Relaxed structures: Li5HF4

In Li5HF4, every Li atom was replaced by K, Cu or Ag. Each began in the structure of Li5HF4, and the atoms and the lattice relaxed within its symmetry.

Li5HF4 (R-3m), relaxed in r2SCAN (VASP):
{"group": "R-3m", "cell": {"a": 2.813, "c": 34.589}, "sites": [["F", "6c", 0, 0, 0.0995], ["F", "6c", 0, 0, 0.3002], ["H", "3b", 0, 0, 0.5], ["Li", "3a", 0, 0, 0], ["Li", "6c", 0, 0, 0.2006], ["Li", "6c", 0, 0, 0.3997]]}

K5HF4 (R-3m), relaxed in PBEsol (VASP):
{"group": "R-3m", "cell": {"a": 3.786, "c": 46.418}, "sites": [["F", "6c", 0, 0, 0.0984], ["F", "6c", 0, 0, 0.3006], ["H", "3b", 0, 0, 0.5], ["K", "3a", 0, 0, 0], ["K", "6c", 0, 0, 0.2022], ["K", "6c", 0, 0, 0.3989]]}

Cu5HF4 (R-3m), unstable to distortion according to a learned potential, relaxed in PBEsol (VASP):
{"group": "R-3m", "cell": {"a": 2.75, "c": 44.567}, "sites": [["Cu", "3a", 0, 0, 0], ["Cu", "6c", 0, 0, 0.1886], ["Cu", "6c", 0, 0, 0.4051], ["F", "6c", 0, 0, 0.1084], ["F", "6c", 0, 0, 0.2971], ["H", "3b", 0, 0, 0.5]]}

Ag5HF4 (R-3m), unstable to distortion according to a learned potential, relaxed in PBEsol (VASP):
{"group": "R-3m", "cell": {"a": 3.072, "c": 47.417}, "sites": [["Ag", "3a", 0, 0, 0], ["Ag", "6c", 0, 0, 0.1899], ["Ag", "6c", 0, 0, 0.4043], ["F", "6c", 0, 0, 0.1077], ["F", "6c", 0, 0, 0.2975], ["H", "3b", 0, 0, 0.5]]}
